Relaxed structures: Zr5CN4

Films of Zr5CN4 with (100) faces were cut to different thicknesses. Each has the bulk's composition, and bare surfaces. Indices refer to the conventional cell of the ordered crystal (C2/m). On the cubic axes of the simpler crystal in which C and N aren't told apart, (100) is of the type {211}. The in-plane lattice was held at the bulk's, and all atoms relaxed.

The (100) surface of Zr5CN4 (C2/m), 4.7 Å film, relaxed in PBEsol (Quantum ESPRESSO):
10
Lattice="7.9287 0 0 0 3.2358 0 0 0 16.7252" pbc="T T F"
Zr 0.058 1.618 6.749
N 3.98 1.618 6.706
Zr 5.126 0 7.196
N 1.213 0 7.554
Zr 2.643 1.618 8.363
C 6.608 1.618 8.363
N 4.074 0 9.171
Zr 0.161 0 9.529
N 1.307 1.618 10.019
Zr 5.229 1.618 9.977

The (100) surface of Zr5CN4 (C2/m), 9.3 Å film, relaxed in PBEsol (Quantum ESPRESSO):
20
Lattice="7.9287 0 0 0 3.2358 0 0 0 21.3982" pbc="T T F"
Zr 0.092 1.618 6.675
N 4.03 1.618 6.779
Zr 5.174 0 7.334
N 1.263 0 7.466
Zr 2.658 1.618 8.299
C 6.649 1.618 8.322
N 3.988 0 9.28
Zr 7.909 0 9.348
N 1.383 1.618 10.229
Zr 5.308 1.618 10.188
Zr 2.622 0 11.21
N 6.548 0 11.169
Zr 0.022 1.618 12.051
N 3.943 1.618 12.118
C 1.282 0 13.077
Zr 5.272 0 13.099
N 6.668 1.618 13.932
Zr 2.756 1.618 14.064
N 3.9 0 14.62
Zr 7.838 0 14.723

The (100) surface of Zr5CN4 (C2/m), 14.0 Å film, relaxed in PBEsol (Quantum ESPRESSO):
30
Lattice="7.9287 0 0 0 3.2358 0 0 0 26.0713" pbc="T T F"
Zr 0.091 1.618 6.673
N 4.028 1.618 6.774
Zr 5.172 0 7.341
N 1.264 0 7.476
Zr 2.656 1.618 8.289
C 6.656 1.618 8.317
N 3.983 0 9.274
Zr 7.902 0 9.355
N 1.364 1.618 10.242
Zr 5.312 1.618 10.186
Zr 2.651 0 11.191
N 6.563 0 11.184
Zr 0.015 1.618 12.103
N 3.974 1.618 12.091
C 1.323 0 13.036
Zr 5.287 0 13.036
Zr 2.63 1.618 13.968
N 6.6 1.618 13.981
N 4.011 0 14.888
Zr 7.923 0 14.88
N 1.281 1.618 15.829
Zr 5.262 1.618 15.885
Zr 2.672 0 16.716
N 6.59 0 16.798
C 3.918 1.618 17.754
Zr 7.918 1.618 17.782
N 1.381 0 18.596
Zr 5.402 0 18.731
N 6.546 1.618 19.297
Zr 2.554 1.618 19.398

The (100) surface of Zr5CN4 (C2/m), 18.7 Å film, relaxed in PBEsol (Quantum ESPRESSO):
40
Lattice="7.9287 0 0 0 3.2358 0 0 0 30.7444" pbc="T T F"
Zr 0.093 1.618 6.67
N 4.028 1.618 6.77
Zr 5.174 0 7.339
N 1.265 0 7.476
Zr 2.658 1.618 8.285
C 6.657 1.618 8.315
N 3.987 0 9.273
Zr 7.904 0 9.352
N 1.368 1.618 10.241
Zr 5.316 1.618 10.18
Zr 2.652 0 11.192
N 6.564 0 11.185
Zr 0.019 1.618 12.103
N 3.976 1.618 12.098
C 1.334 0 13.031
Zr 5.287 0 13.03
Zr 2.622 1.618 13.982
N 6.592 1.618 13.968
Zr -0.001 0 14.874
N 4.002 0 14.895
N 1.286 1.618 15.849
Zr 5.289 1.618 15.871
Zr 2.667 0 16.762
N 6.625 0 16.776
Zr 0.002 1.618 17.715
C 3.954 1.618 17.713
N 1.312 0 18.646
Zr 5.269 0 18.642
Zr 2.637 1.618 19.552
N 6.653 1.618 19.559
N 3.921 0 20.503
Zr 7.901 0 20.564
Zr 5.314 1.618 21.392
N 1.302 1.618 21.471
C 6.56 0 22.429
Zr 2.631 0 22.459
N 4.024 1.618 23.269
Zr 0.115 1.618 23.406
N 1.26 0 23.974
Zr 5.196 0 24.074
